Relaxed structures: Cd3Hg2S2Te3

Biaxial strain was applied to Cd3Hg2S2Te3 in the (001) plane. Positive strain is tensile. Indices refer to the conventional cell of the ordered crystal (Cm). The atoms and the rest of the lattice relaxed, so that the only stress is the imposed one.

Cd3Hg2S2Te3 (Cm), -3% biaxial strain in the (001) plane, relaxed in LDA:
{"group": "Cm", "cell": {"a": 22.014, "b": 4.226, "c": 6.374, "beta": 105.64}, "sites": [["Cd", "2a", 0.0893, 0.5, 0.5643], ["Cd", "2a", 0.2005, 0, 0.1697], ["Cd", "2a", 0.4087, 0, 0.4488], ["Hg", "2a", 0.3065, 0.5, 0.7823], ["Hg", "2a", 0.4918, 0.5, 0.0274], ["S", "2a", 0.4068, 0.5, 0.6604], ["S", "2a", 0.4936, 0, 0.2503], ["Te", "2a", 0.0916, 0, 0.8404], ["Te", "2a", 0.1995, 0.5, 0.4428], ["Te", "2a", 0.3117, 0, 0.0636]]}

Cd3Hg2S2Te3 (Cm), -1.5% biaxial strain in the (001) plane, relaxed in LDA:
{"group": "Cm", "cell": {"a": 22.357, "b": 4.291, "c": 6.248, "beta": 105.62}, "sites": [["Cd", "2a", 0.0896, 0.5, 0.5644], ["Cd", "2a", 0.2005, 0, 0.1712], ["Cd", "2a", 0.4091, 0, 0.4481], ["Hg", "2a", 0.3074, 0.5, 0.7834], ["Hg", "2a", 0.4918, 0.5, 0.0266], ["S", "2a", 0.4063, 0.5, 0.6585], ["S", "2a", 0.4937, 0, 0.2495], ["Te", "2a", 0.0915, 0, 0.8406], ["Te", "2a", 0.1994, 0.5, 0.4443], ["Te", "2a", 0.3108, 0, 0.0635]]}

Cd3Hg2S2Te3 (Cm), +1.5% biaxial strain in the (001) plane, relaxed in LDA:
{"group": "Cm", "cell": {"a": 22.957, "b": 4.422, "c": 5.987, "beta": 104.71}, "sites": [["Cd", "2a", 0.0904, 0.5, 0.6263], ["Cd", "2a", 0.2995, 0.5, 0.7742], ["Cd", "2a", 0.41, 0, 0.3845], ["Hg", "2a", 0.008, 0, 0.0404], ["Hg", "2a", 0.1909, 0, 0.1677], ["S", "2a", 0.0062, 0.5, 0.2602], ["S", "2a", 0.0947, 0, 0.8436], ["Te", "2a", 0.1911, 0.5, 0.4453], ["Te", "2a", 0.3007, 0, 0.0496], ["Te", "2a", 0.4084, 0.5, 0.6583]]}

Cd3Hg2S2Te3 (Cm), +3% biaxial strain in the (001) plane, relaxed in LDA:
{"group": "Cm", "cell": {"a": 23.215, "b": 4.487, "c": 5.849, "beta": 103.76}, "sites": [["Cd", "2a", 0.0903, 0.5, 0.6242], ["Cd", "2a", 0.2995, 0.5, 0.777], ["Cd", "2a", 0.4101, 0, 0.3841], ["Hg", "2a", 0.0079, 0, 0.0379], ["Hg", "2a", 0.19, 0, 0.1678], ["S", "2a", 0.0062, 0.5, 0.2588], ["S", "2a", 0.0952, 0, 0.842], ["Te", "2a", 0.1919, 0.5, 0.4473], ["Te", "2a", 0.3007, 0, 0.0525], ["Te", "2a", 0.4082, 0.5, 0.6584]]}

Cd3Hg2S2Te3 (Cm), +3% biaxial strain in the (001) plane, other dimensions held, relaxed in LDA:
{"group": "Cm", "cell": {"a": 23.212, "b": 4.487, "c": 6.133, "beta": 104.51}, "sites": [["Cd", "2a", 0.0906, 0.5, 0.6221], ["Cd", "2a", 0.2994, 0.5, 0.7794], ["Cd", "2a", 0.4102, 0, 0.3865], ["Hg", "2a", 0.0075, 0, 0.0352], ["Hg", "2a", 0.1903, 0, 0.1694], ["S", "2a", 0.0061, 0.5, 0.2603], ["S", "2a", 0.0951, 0, 0.844], ["Te", "2a", 0.192, 0.5, 0.4451], ["Te", "2a", 0.3007, 0, 0.0506], ["Te", "2a", 0.408, 0.5, 0.6574]]}
